Orthorhombic Mg4MnPt from first principles

The starting structure is that of Mg4NiCu (P6222), with Cu replaced by Mn, and Ni replaced by Pt.

Method
VASP relaxed the atoms and the lattice in PBE, with PBE PAW potentials (Mg, Mn_pv, Pt), a 520 eV cutoff, Gaussian smearing of 0.1 eV and 6×6×2 k-points along the computed cell's own vectors. The spins are collinear and spin–orbit coupling is left out, so no moment has an orbital part. An atom's moment is the part within a sphere round it, so the atoms' moments needn't add up to the cell's. In a test, such moments on V to Ni lay typically 0.2 to 0.4 μB from measured ordered moments. In a test, a search of spin orders like the one below ended with antiparallel spins for three in four known antiferromagnets, and with parallel ones for seven in eight ferromagnets.

Computing times, on virtual CPUs of a shared Intel Xeon server
Method | k-points | Work | Runs | Total CPU time
PBE (VASP) | 6×6×2 | 1 cell of 18 atoms, relaxed | 7 | 2.2 h
A total includes any relaxation, mostly from another method's geometry, and further runs for band edges, spin states, other properties or references, whose cells and meshes can differ.

The relaxed crystal lies within 0.1 Å of the higher symmetry P6222. In a test of crystals so near a higher symmetry, about one in twenty had stopped over 1 meV per atom short of its minimum. The PBE formation energy is against the pure elements, each relaxed by the same method, and has no fitted corrections. In a test on known compounds, such values lay typically 0.05 eV per atom from measured enthalpies, and over 0.18 in one case of ten. It doesn't show whether the crystal is stable against other compounds.

Structure
The crystal is orthorhombic (C222). Its 18-atom cell in JSON:
{"lattice_angstrom": [[5.381, -0.0067, 0.0], [-2.6963, 4.6567, 0.0], [0.0, 0.0, 13.9871]], "species": ["Mg", "Mg", "Mg", "Mg", "Mg", "Mg", "Mg", "Mg", "Mg", "Mg", "Mg", "Mg", "Mn", "Mn", "Mn", "Pt", "Pt", "Pt"], "fractional": [[0.8388, 0.6765, 0.0003], [0.3235, 0.1612, 0.6664], [0.8402, 0.1598, 0.3333], [0.1612, 0.3235, 0.0003], [0.6765, 0.8388, 0.6664], [0.1598, 0.8402, 0.3333], [0.5, 0.0, 0.8889], [0.0, 0.5, 0.5564], [0.5, 0.5, 0.2211], [0.5, 0.0, 0.1103], [0.5, 0.5, 0.4455], [0.0, 0.5, 0.7777], [0.5, 0.0, 0.4998], [0.0, 0.5, 0.1669], [0.5, 0.5, 0.8333], [0.0, 0.0, 0.4996], [0.0, 0.0, 0.1671], [0.0, 0.0, 0.8333]]}

Spin moments in μB, in the same order of atoms:
PBE: 0.00 0.00 −0.02 0.00 0.00 −0.02 0.01 −0.01 −0.01 −0.01 −0.01 0.01 3.51 3.51 −3.52 0.09 0.09 −0.10

Results
Property | Method and value
Net spin moment of the 18-atom cell | PBE gives 3.51 μB
Formation energy | PBE gives −0.241 eV/atom
Volume | PBE gives 19.46 Å³ per atom

In PBE the state given has antiparallel spins that don't cancel, and no gap or one of under 0.1 eV. Its spins started with sizes of 4 μB on Mn. The crystal was first relaxed from a start with parallel spins, and one other pattern of signs was then tried at that geometry. That lay 2 meV per atom of Mn below the first state, so it was relaxed in its turn and is the one given. The first had parallel spins, with a net moment of 10.92 μB for this cell. So small a difference leaves the true order open. The relaxation kept the symmetry of the atoms and their starting spins. Any distortions of under 0.02 Å were then averaged out. The crystal started in the space group P6222 and ended in C222. That change may belong to this one state at 0 K, and need not be seen in a sample.